Relaxed structures: Pb2ScBiO6

In Pb2ScBiO6, every Sc atom was replaced by Y or La. Each began in the structure of Pb2ScBiO6, and the atoms and the lattice relaxed within its symmetry.

Pb2YBiO6 (P4/mmm), held on the lattice of Pb2ScBiO6, relaxed in PBE (VASP):
{"group": "P4/mmm", "cell": {"a": 4.201, "c": 8.359}, "sites": [["Bi", "1c", 0.5, 0.5, 0], ["O", "2e", 0, 0.5, 0.5], ["O", "2f", 0, 0.5, 0], ["O", "2h", 0.5, 0.5, 0.2407], ["Pb", "2g", 0, 0, 0.2778], ["Y", "1d", 0.5, 0.5, 0.5]]}
